Crystal record: WCr6P7 (P-6m2)

WCr6P7 was modelled from WMo6P7 (P-6m2; itself made from MoP by substitution) by replacing Mo by Cr.

VASP relaxed the cell in PBEsol, with PBE PAW potentials (P, Cr_pv, W_sv), a 500 eV cutoff, Gaussian smearing of 0.1 eV. A copy was also relaxed with the machine-learned potential SevenNet-l3i5.

Computing times, on virtual CPUs of a shared Intel Xeon server
Method | k-points | One run
PBEsol (VASP) | 11×11×2 | 3.7 min on 2 CPUs
r2SCAN+rVV10 (VASP) | 11×11×2 | 3.9 min on 16 CPUs
SevenNet-l3i5 | n/a | under 1 s on 1 CPU
One run is the wall time to compute the 14-atom cell from scratch, at fixed geometry with those k-points, plus any analysis of its bands, orbitals and charges, which differs between methods.

The properties listed below are for a state with no moment on Cr. The formation energy's elemental references include orthorhombic P. The density of states is a broadened average over interpolated bands, and can be 20% or more from the value at the Fermi level itself.

data_WCr6P7
_symmetry_space_group_name_H-M 'P-6m2'
_symmetry_Int_Tables_number 187
_cell_length_a 3.073
_cell_length_b 3.073
_cell_length_c 20.965
_cell_angle_alpha 90
_cell_angle_beta 90
_cell_angle_gamma 120
loop_
_atom_site_label
_atom_site_fract_x
_atom_site_fract_y
_atom_site_fract_z
P1 0.6667 0.3333 0
P2 0.6667 0.3333 0.1405
P3 0.6667 0.3333 0.2806
P4 0.6667 0.3333 0.4205
Cr1 0 0 0.0703
Cr2 0 0 0.2109
Cr3 0 0 0.3513
W1 0 0 0.5

Formation energy (eV/atom): PBEsol gives −0.586, SevenNet-l3i5 gives −0.480
Volume per atom (Å³): PBEsol gives 12.25, SevenNet-l3i5 gives 12.26
Bulk modulus (GPa): SevenNet-l3i5 gives 179
Density of states within 0.4 eV of E_F (states/eV per atom): PBEsol gives 0.57

It has no band gap in PBEsol, and the states at the Fermi level are mainly Cr d.

At 0 K, SevenNet-l3i5 finds it unstable, with imaginary vibration in a supercell of 56 atoms (down to 77i cm⁻¹).